Relaxed structures: ScCo2In

One point defect at a time was put into ScCo2In: In-on-Sc antisite; In vacancy. The perfect cell has 32 atoms. Its lattice was held, and the atoms relaxed.

ScCo2In (P4/mmm), relaxed in r2SCAN+SOC:
{"group": "P4/mmm", "cell": {"a": 4.246, "c": 3.239}, "sites": [["Co", "2e", 0, 0.5, 0.5], ["In", "1c", 0.5, 0.5, 0], ["Sc", "1a", 0, 0, 0]]}

A neutral In-on-Sc antisite in ScCo2In (P4/mmm), 32-atom cell, relaxed in r2SCAN:
{"group": "I4/mmm", "cell": {"a": 8.492, "c": 12.956}, "sites": [["Co", "16n", 0, 0.2491, 0.3742], ["Co", "16n", 0, 0.2531, 0.1231], ["In", "2a", 0, 0, 0], ["In", "8f", 0.25, 0.25, 0.25], ["In", "8h", 0.2474, 0.2474, 0.5], ["Sc", "2b", 0, 0, 0.5], ["Sc", "4c", 0, 0.5, 0], ["Sc", "4d", 0, 0.5, 0.25], ["Sc", "4e", 0, 0, 0.2473]]}

A neutral In-on-Sc antisite in ScCo2In (P4/mmm), 32-atom cell, relaxed in PBEsol:
{"group": "I4/mmm", "cell": {"a": 8.412, "c": 12.946}, "sites": [["Co", "16n", 0, 0.2492, 0.3741], ["Co", "16n", 0, 0.2532, 0.1233], ["In", "2a", 0, 0, 0], ["In", "8f", 0.25, 0.25, 0.25], ["In", "8h", 0.2473, 0.2473, 0.5], ["Sc", "2b", 0, 0, 0.5], ["Sc", "4c", 0, 0.5, 0], ["Sc", "4d", 0, 0.5, 0.25], ["Sc", "4e", 0, 0, 0.2475]]}

A neutral In-on-Sc antisite in ScCo2In (P4/mmm), 32-atom cell, relaxed in r2SCAN+SOC:
{"group": "I4/mmm", "cell": {"a": 8.493, "c": 12.954}, "sites": [["Co", "16n", 0, 0.2491, 0.3742], ["Co", "16n", 0, 0.253, 0.1231], ["In", "2a", 0, 0, 0], ["In", "8f", 0.25, 0.25, 0.25], ["In", "8h", 0.2474, 0.2474, 0.5], ["Sc", "2b", 0, 0, 0.5], ["Sc", "4c", 0, 0.5, 0], ["Sc", "4d", 0, 0.5, 0.25], ["Sc", "4e", 0, 0, 0.2473]]}

A neutral In vacancy in ScCo2In (P4/mmm), 32-atom cell, relaxed in r2SCAN:
{"group": "I4/mmm", "cell": {"a": 8.492, "c": 12.956}, "sites": [["Co", "16n", 0, 0.249, 0.1233], ["Co", "16n", 0, 0.2498, 0.3733], ["In", "2a", 0, 0, 0], ["In", "4c", 0, 0.5, 0], ["In", "4d", 0, 0.5, 0.25], ["In", "4e", 0, 0, 0.2539], ["Sc", "8f", 0.25, 0.25, 0.25], ["Sc", "8h", 0.2385, 0.2385, 0.5]]}

A neutral In vacancy in ScCo2In (P4/mmm), 32-atom cell, relaxed in PBEsol:
{"group": "I4/mmm", "cell": {"a": 8.412, "c": 12.946}, "sites": [["Co", "16n", 0, 0.2484, 0.3733], ["Co", "16n", 0, 0.2493, 0.123], ["In", "2a", 0, 0, 0], ["In", "4c", 0, 0.5, 0], ["In", "4d", 0, 0.5, 0.25], ["In", "4e", 0, 0, 0.2522], ["Sc", "8f", 0.25, 0.25, 0.25], ["Sc", "8h", 0.2379, 0.2379, 0.5]]}

A neutral In vacancy in ScCo2In (P4/mmm), 32-atom cell, relaxed in r2SCAN+SOC:
{"group": "I4/mmm", "cell": {"a": 8.493, "c": 12.954}, "sites": [["Co", "16n", 0, 0.249, 0.3767], ["Co", "16n", 0, 0.2498, 0.1267], ["In", "2b", 0, 0, 0.5], ["In", "4c", 0, 0.5, 0], ["In", "4d", 0, 0.5, 0.25], ["In", "4e", 0, 0, 0.2461], ["Sc", "8f", 0.25, 0.25, 0.25], ["Sc", "8h", 0.2385, 0.2385, 0]]}
